Relaxed structures: TiSi5C6

One point defect at a time was put into TiSi5C6: Si-on-C antisite (site 3 of 6); Si-on-C antisite (site 4 of 6); Si vacancy (site 2 of 5). The perfect cell has 48 atoms. Its lattice was held, and the atoms relaxed.

A neutral Si-on-C antisite (site 3 of 6) in TiSi5C6 (P3m1), 48-atom cell, relaxed in PBEsol (Quantum ESPRESSO):
48
Lattice="6.2242 0 0 -3.1121 5.3903 0 0 0 15.3655" pbc="T T T"
Si 0.061 0.032 0.006
Si 3.158 0.031 0.006
Si -1.501 2.723 0.013
Si 1.608 2.714 0.006
C 0.062 0.032 1.926
C 3.168 0.032 1.924
C -1.494 2.727 1.924
C 1.614 2.722 1.924
Si 4.726 0.932 2.539
Si 0.061 3.626 2.547
Si 3.173 3.621 2.539
Si 1.618 0.931 2.55
C 1.625 0.935 4.468
C 4.73 0.939 4.451
C 0.068 3.629 4.472
C 3.181 3.622 4.451
Si 0.057 0.029 5.055
Si 3.187 0.039 5.086
Si -1.491 2.729 5.093
Si 1.63 2.735 5.086
C 0.055 0.028 6.936
C 3.206 0.041 7.019
C -1.484 2.734 7.013
C 1.641 2.751 7.019
Si 1.598 0.919 7.519
Si 0.067 3.629 7.616
Si 4.787 0.943 7.665
Si 3.213 3.669 7.665
C 4.894 0.833 9.545
C 0.156 3.68 9.481
C 3.172 3.817 9.545
Ti 2.904 0.218 9.614
Ti 1.644 2.401 9.614
Si 0.413 0.235 10.204
Ti -1.469 2.742 10.199
Ti 1.581 4.503 10.963
C 0.03 0.014 12.206
C 3.157 0.016 12.174
C 1.596 2.721 12.174
C -1.513 2.717 12.28
Si 1.616 0.93 12.766
Si 4.695 0.962 12.862
Si 0.008 3.594 12.864
Si 3.184 3.579 12.862
C 1.608 0.925 14.718
C 4.721 0.919 14.769
C 0.059 3.624 14.769
C 3.16 3.623 14.769

A neutral Si-on-C antisite (site 4 of 6) in TiSi5C6 (P3m1), 48-atom cell, relaxed in PBEsol (Quantum ESPRESSO):
{"group": "P3m1", "cell": {"a": 6.224, "c": 15.365}, "sites": [["C", "1a", 0, 0, 0.1261], ["C", "1a", 0, 0, 0.7993], ["C", "1b", "1/3", "2/3", 0.2905], ["C", "1b", "1/3", "2/3", 0.6161], ["C", "1b", "1/3", "2/3", 0.9632], ["C", "3d", 0, 0.5, 0.4538], ["C", "3d", 0.0005, 0.5003, 0.8039], ["C", "3d", 0.0017, 0.5008, 0.1243], ["C", "3d", 0.3324, 0.1662, 0.9632], ["C", "3d", 0.3401, 0.17, 0.2853], ["C", "3d", 0.3434, 0.1717, 0.6212], ["Si", "1a", 0, 0, 0.0023], ["Si", "1a", 0, 0, 0.3113], ["Si", "1a", 0, 0, 0.4539], ["Si", "1b", "1/3", "2/3", 0.1654], ["Si", "1b", "1/3", "2/3", 0.4954], ["Si", "1b", "1/3", "2/3", 0.8402], ["Si", "3d", 0.0008, 0.5004, 0.0011], ["Si", "3d", 0.332, 0.166, 0.8391], ["Si", "3d", 0.3375, 0.1688, 0.1628], ["Si", "3d", 0.3692, 0.1846, 0.502], ["Si", "3d", 0.5009, 0.0019, 0.3293], ["Ti", "1a", 0, 0, 0.6637], ["Ti", "3d", 0.0031, 0.5015, 0.6715]]}

A neutral Si vacancy (site 2 of 5) in TiSi5C6 (P3m1), 48-atom cell, relaxed in PBEsol (Quantum ESPRESSO):
{"group": "P3m1", "cell": {"a": 6.224, "c": 15.365}, "sites": [["C", "1a", 0, 0, 0.132], ["C", "1a", 0, 0, 0.4642], ["C", "1a", 0, 0, 0.7988], ["C", "1b", "1/3", "2/3", 0.2896], ["C", "1b", "1/3", "2/3", 0.6179], ["C", "1b", "1/3", "2/3", 0.9614], ["C", "3d", 0.0018, 0.5009, 0.4568], ["C", "3d", 0.0026, 0.5013, 0.1236], ["C", "3d", 0.3317, 0.1658, 0.9633], ["C", "3d", 0.3382, 0.1691, 0.616], ["C", "3d", 0.4011, 0.2005, 0.2847], ["C", "3d", 0.5004, 0.0009, 0.8018], ["Si", "1a", 0, 0, 0.0034], ["Si", "1b", "1/3", "2/3", 0.1643], ["Si", "1b", "1/3", "2/3", 0.4982], ["Si", "1b", "1/3", "2/3", 0.8376], ["Si", "3d", 0.0017, 0.5008, 0.0003], ["Si", "3d", 0.0089, 0.5045, 0.3359], ["Si", "3d", 0.3305, 0.1653, 0.4946], ["Si", "3d", 0.3316, 0.1658, 0.838], ["Si", "3d", 0.3411, 0.1706, 0.164], ["Ti", "1a", 0, 0, 0.6624], ["Ti", "3d", 0.5007, 0.0013, 0.6677]]}
